Crystal record: CuAgSc2S3Te (Cm)

This crystal was built from Cu2Al2S3Te (C2) by replacing 50% of the Cu by Ag in an ordered pattern, then rearranging the Al and Ag atoms into a pattern of space group Cm, then replacing Al by Sc.

VASP relaxed the cell in HSE06, with PBE PAW potentials (S, Sc_sv, Cu, Ag, Te_GW), a 500 eV cutoff, Gaussian smearing of 0.02 eV, 25% exact exchange screened at 0.2 1/Å, and energies, forces and stresses corrected to twice the k-points along each axis by r2SCAN's change. A copy was also relaxed with r2SCAN (VASP) and the machine-learned potential MACE-MPA-0+D3(BJ).

Computing times, on virtual CPUs of a shared Intel Xeon server
Method | k-points | One run
HSE06 (VASP) | 3×3×3 | 8.3 min on 16 CPUs
r2SCAN (VASP) | 5×5×5 | 6.1 min on 4 CPUs
MS2 (VASP) | 5×5×5 | 15 min on 2 CPUs
rMS-RPBEl (VASP) | 5×5×5 | 12 min on 2 CPUs
sX-LDA (VASP) | 3×3×3 | 6.9 min on 16 CPUs
MACE-MPA-0+D3(BJ) | n/a | under 1 s on 1 CPU
One run is the wall time to compute the 8-atom cell from scratch, at fixed geometry with those k-points, plus any analysis of its bands, orbitals and charges, which differs between methods. Semilocal runs correct the energies, forces and stresses of HSE06 (VASP) for a coarse k-mesh, and a single run's time leaves them out.

Spin-orbit coupling is left out of the properties listed below, though the crystal holds Te. The formation energy's elemental references include the S8 molecule. The HSE06 k-mesh is coarse, which can put its gap about 0.05 eV off.

Band gap (eV): HSE06 gives 2.03, r2SCAN gives 1.30
Formation energy (eV/atom): HSE06 gives −1.174, r2SCAN gives −1.176, MACE-MPA-0+D3(BJ) gives −1.001
Volume per atom (Å³): HSE06 gives 24.74, r2SCAN gives 24.44, MACE-MPA-0+D3(BJ) gives 23.59
Bulk modulus (GPa): MACE-MPA-0+D3(BJ) gives 47

In HSE06 the gap is direct.

At 0 K, MACE-MPA-0+D3(BJ) finds it unstable, with imaginary vibration in a supercell of 64 atoms (down to 31i cm⁻¹).

data_CuAgSc2S3Te
_symmetry_space_group_name_H-M 'Cm'
_symmetry_Int_Tables_number 8
_cell_length_a 8.404
_cell_length_b 8.452
_cell_length_c 6.908
_cell_angle_alpha 90
_cell_angle_beta 126.23
_cell_angle_gamma 90
loop_
_atom_site_label
_atom_site_fract_x
_atom_site_fract_y
_atom_site_fract_z
Sc1 0.4194 0.2682 0.2731
Ag1 0.4171 0 0.725
S1 0.799 0 0.0072
S2 0.2784 0.2662 0.4992
Cu1 0.8692 0 0.7231
Te1 0.2587 0 0.9855